Trigonal PbSi3C6 from first principles

PbSi3C6 was derived from GeSi3C6 (R3m; itself made from C by substitution) by replacing Ge by Pb.

VASP relaxed the cell in rev-vdW-DF2, with PBE PAW potentials (C, Si, Pb_d), a 520 eV cutoff, Gaussian smearing of 0.1 eV.

Computing times, on virtual CPUs of a shared server
Method | k-points | One run
rev-vdW-DF2 (VASP) | 14×14×14 | 3.3 min on 4 CPUs
r2SCAN (VASP) | 14×14×14 | 6.2 min on 6 CPUs
One run is the wall time to compute the 10-atom cell from scratch, at fixed geometry with those k-points, plus any analysis of its bands, orbitals and charges, which differs between methods.

An atom moved by 1.1 Å as the cell relaxed, so its bonds may not be those that it was built with. A machine-learned potential finds that this structure, once disturbed, distorts and gains at least 469 meV per atom. The density of states is a broadened average over interpolated bands, and can be 20% or more from the value at the Fermi level itself. The formation energy's elemental references include diamond-cubic C.

The crystal is trigonal (R3m). Its primitive cell in POSCAR format:
PbSi3C6
1.0
-1.4024 2.429 0
1.4024 2.429 0
-1.4024 -0.8097 -16.4392
C Si Pb
6 3 1
Direct
0.5933 0.8133 0.22
0.2584 0.4832 0.2248
0.8205 0.3591 0.5386
0.7914 0.4171 0.6257
0.4464 0.1072 0.6608
0.416 0.1681 0.7521
0.019 0.962 0.943
0.644 0.712 0.068
0.0665 0.8669 0.8004
0.1944 0.6111 0.4167

In rev-vdW-DF2 it is unstable against its elements.

Property | rev-vdW-DF2
Formation energy (eV/atom) | 0.985
Volume per atom (Å³) | 11.20
Density of states at E_F (states/eV per atom) | 0.18

It has no band gap in rev-vdW-DF2. The tight-binding model GFN1-xTB has no result, as it relaxes the crystal to another structure.